Magnetic moments of Rb2Mn2CoO4 (C2/c)

The starting structure is that of Rb2Mn3O4 (C2/c), with the Mn on one of its sites replaced by Co.

Method
VASP relaxed the atoms and the lattice in PBE+U, with PBE PAW potentials (O, Mn_pv, Co, Rb_sv), a 520 eV cutoff, Gaussian smearing of 0.05 eV, U = 3.9 eV on Mn d, U = 3.32 eV on Co d and 4×4×4 k-points along the computed cell's own vectors. r2SCAN was run once at that geometry, with no U, from the same starting spins. The spins are collinear and spin–orbit coupling is left out, so no moment has an orbital part. An atom's moment is the part within a sphere round it, so the atoms' moments needn't add up to the cell's. In a test, such moments on V to Ni lay typically 0.2 to 0.4 μB from measured ordered moments. In a test, a search of spin orders like the one below ended with antiparallel spins for three in four known antiferromagnets, and with parallel ones for seven in eight ferromagnets.

Computing times, on virtual CPUs of a shared Intel Xeon server
Method | k-points | Work | Runs | Total CPU time
PBE+U (VASP) | 4×4×4 | 1 cell of 18 atoms, relaxed | 9 | 4.6 h
r2SCAN (VASP) | 4×4×4 | 1 cell of 18 atoms, fixed geometry | 1 | 62 min
A total includes any relaxation, mostly from another method's geometry, and further runs for band edges, spin states, other properties or references, whose cells and meshes can differ.

The PBE+U formation energy is against the pure elements, each relaxed by the same method but with no U on Mn or Co. It includes the fitted corrections of Wang et al. (2021) that the Materials Project uses: −0.687 eV for each O, −1.668 eV for each Mn and −1.638 eV for each Co. In a test on known compounds, such values lay typically 0.05 eV per atom from measured enthalpies, and over 0.18 in one case of ten. It doesn't show whether the crystal is stable against other compounds.

Structure
The crystal is monoclinic (C2/c). Its 18-atom cell in extended XYZ format, in Å:
18
Lattice="7.8136 -3.4379 0.0615 7.8136 3.4379 0.0615 -1.1952 0 5.7068" pbc="T T T"
O 8.708 2.378 0.276
O 6.322 2.378 2.7
O 5.724 -2.378 5.554
O 8.11 -2.378 3.129
O 3.492 0.85 1.635
O 11.538 0.85 1.341
O 10.94 -0.85 4.194
O 2.894 -0.85 4.489
Mn 2.932 -0.782 0.503
Mn 12.098 -0.782 2.474
Mn 11.5 0.782 5.327
Mn 2.334 0.782 3.356
Co 7.515 -3.354 1.488
Co 6.917 3.354 4.342
Rb 9.612 -0.948 0.085
Rb 5.418 -0.948 2.892
Rb 4.82 0.948 5.745
Rb 9.014 0.948 2.938

Spin moments in μB, in the same order of atoms:
PBE+U: 0.02 0.02 −0.02 −0.02 0.02 0.02 −0.02 −0.02 4.50 4.50 −4.50 −4.50 2.63 −2.63 0.00 0.00 0.00 0.00
r2SCAN: 0.04 0.04 −0.04 −0.04 0.04 0.04 −0.04 −0.04 4.36 4.36 −4.36 −4.36 2.55 −2.55 0.00 0.00 0.00 0.00

Results
Net spin moment of the 18-atom cell: PBE+U gives 0.00 μB, r2SCAN gives 0.00 μB
Formation energy: PBE+U gives −1.641 eV/atom
Volume: PBE+U gives 17.06 Å³ per atom

In PBE+U the state given has antiparallel spins that cancel, and a gap at the computed k-points. Its spins started with sizes of 5 μB on Mn and 4 μB on Co. The crystal was first relaxed from a start with parallel spins, and two other patterns of signs were then tried at that geometry. The lower lay 80 meV per atom of Co or Mn below the first state, so it was relaxed in its turn and is the one given. The first had parallel spins, with a net moment of 26.00 μB for this cell. An order that wasn't tried may lie lower. The relaxation kept the symmetry of the atoms and their starting spins. Any distortions of under 0.02 Å were then averaged out.